Zr2AlSi2 (Immm)

This crystal was derived from Hf2AlSi2 (Immm) by replacing Hf by Zr.

Method
We optimised the atoms and lattice with plane-wave r2SCAN in our DFT code, keeping the symmetry. For comparison we relaxed it with PBEsol (our DFT code).

Computing times, on virtual CPUs of a shared AMD EPYC server
Method | k-points | One run
r2SCAN (our DFT code) | 11×11×11 | 58 s on 1 CPU
PBEsol (our DFT code) | 11×11×11 | 40 s on 1 CPU
r2SCAN+SOC (our DFT code) | 11×11×11 | 2 min on 1 CPU
MS-PBEl (VASP) | 11×11×11 | not given
HSE06 (our DFT code) | 9×9×9 | 37 s on 6 CPUs
HSEsol (our DFT code) | 9×9×9 | 40 s on 4 CPUs
One run is the wall time to compute the 5-atom cell from scratch, at fixed geometry with those k-points, plus any analysis of its bands, orbitals and charges, which differs between methods.

The plasma energy is the unscreened one, from the bands' slopes on the Fermi surface, which was sampled on a fine grid of its own, and not on the k-mesh. It is not the plasmon's energy, which is shifted by transitions between bands. Among metals that have been measured, Drude fits to optical data mostly come within 10% of such values for simple and noble metals. They are up to about 40% lower for transition metals and their compounds, and lower still for strongly correlated ones. The mean over directions is a root mean square. The resistivity is only the part that phonons cause in a perfect, ordered crystal, by the Boltzmann equation with harmonic phonons and no thermal expansion. In tests, half of 74 compounds measured 1.1 to 2 times r2SCAN's value, or 1.2 to 2.1 times PBEsol's, in part from their defects. A quarter measured more, carbides often several times as much, and a few about a third less than was computed. The mean over directions is the inverse of the mean conductivity, and is near a polycrystal's value.

Structure
The crystal is orthorhombic, Immm (No. 71), with a = 3.868 Å, b = 5.605 Å, c = 7.921 Å. Its sites are Al 2b (1/2, 0, 0); Si 4g (0, 0.288, 0); Zr 4i (0, 0, 0.290).

Properties
Property | Method and value
Formation energy (eV/atom) | r2SCAN gives −0.798, PBEsol gives −0.822
Volume per atom (Å³) | r2SCAN gives 17.17, PBEsol gives 16.89
Resistivity from phonons at 300 K (mean over directions), in μΩ cm | r2SCAN gives 22.6, PBEsol gives 21.9
Drude plasma energy (mean over directions), in eV | r2SCAN gives 4.27, PBEsol gives 4.18

It has no band gap in r2SCAN, and the states at the Fermi level are mainly Zr d. It has none in HSE06 or HSEsol either.

Stability
At 0 K, r2SCAN finds no imaginary vibration in a supercell of 320 atoms.